Relaxed structures: SnSSe

The amount of Nb in SnSSe was varied, by putting it in place of one Sn atom (next to 2 S and 4 Se) in cells of 36, 24 and 12 atoms. In each cell the atoms and the lattice relaxed.

Nb substituting for Sn (next to 2 S and 4 Se) in SnSSe (C2/m), 8.33% Nb, relaxed in PBE+D3(BJ) (VASP):
36
Lattice="-3.8292 -5.6302 -5.655 3.8292 -5.6302 5.655 -9.6529 -5.6302 5.909" pbc="T T T"
Sn -5.202 -7.566 -2.735
Se -7.663 -7.512 -1.574
S -4.446 -5.631 -1.162
S -4.438 -9.407 -1.1
Sn -6.727 -9.385 0.147
Sn -6.713 -5.631 0.115
S -2.291 -11.261 1.199
S -2.238 -7.49 1.279
S -2.238 -3.773 1.279
S -8.99 -9.375 1.394
Se 0.904 -9.565 1.525
Se 0.904 -1.698 1.525
Se 1.018 -5.631 1.713
Se -5.762 -11.261 1.836
Se -5.733 -7.496 1.812
Sn -1.373 -9.327 2.92
Sn -1.427 -5.631 2.907
Sn -8.206 -11.261 3.019
Sn -8.156 -7.481 3.02
Se -3.834 -9.381 4.081
Se -3.858 -5.631 4.111
Se -10.667 -15.016 4.176
Se -10.667 -7.507 4.176
Se -10.609 -11.261 4.26
S -7.375 -13.151 4.637
S -7.375 -9.372 4.637
S -0.608 -7.486 4.555
S -7.618 -5.631 4.734
Nb 3.399 -5.631 5.473
Sn -2.898 -7.507 5.802
Sn -9.605 -13.136 5.948
Sn -9.605 -9.387 5.948
S -5.156 -11.261 7.019
S -5.161 -7.518 7.049
Se -1.904 -9.396 7.467
Sn -4.326 -9.412 8.675

Nb substituting for Sn (next to 2 S and 4 Se) in SnSSe (C2/m), 12.5% Nb, spin-polarized, relaxed in PBE+D3(BJ) (VASP):
{"group": "C2/m", "cell": {"a": 12.939, "b": 7.508, "c": 13.341, "beta": 117.89}, "sites": [["Nb", "2a", 0, 0, 0], ["S", "4i", 0.0992, 0, 0.8808], ["S", "4i", 0.1051, 0.5, 0.8764], ["S", "8j", 0.1066, 0.2502, 0.3768], ["Se", "4i", 0.1493, 0.5, 0.6377], ["Se", "4i", 0.1493, 0, 0.638], ["Se", "8j", 0.1454, 0.2402, 0.1354], ["Sn", "2b", 0, 0.5, 0], ["Sn", "4e", 0.25, 0.25, 0], ["Sn", "4h", 0, 0.2491, 0.5], ["Sn", "4i", 0.2498, 0, 0.5001]]}

Nb substituting for Sn (next to 2 S and 4 Se) in SnSSe (C2/m), 25% Nb, relaxed in PBE+D3(BJ) (VASP):
12
Lattice="6.6313 -1.8611 -0.1442 3.7574 1.8789 5.6176 -2.886 -3.7462 5.7597" pbc="T T T"
Nb 0 0 0
S 4.464 -1.861 1.031
Sn 5.194 0.009 2.737
Sn -1.443 -1.873 2.88
Se 2.779 -3.805 3.984
Se 2.781 0.087 3.977
S 6.014 -1.859 4.367
Sn 3.751 -1.864 5.617
S 1.488 -1.869 6.867
Se 4.724 0.076 7.249
Se 4.722 -3.815 7.256
S 3.039 -1.868 10.202
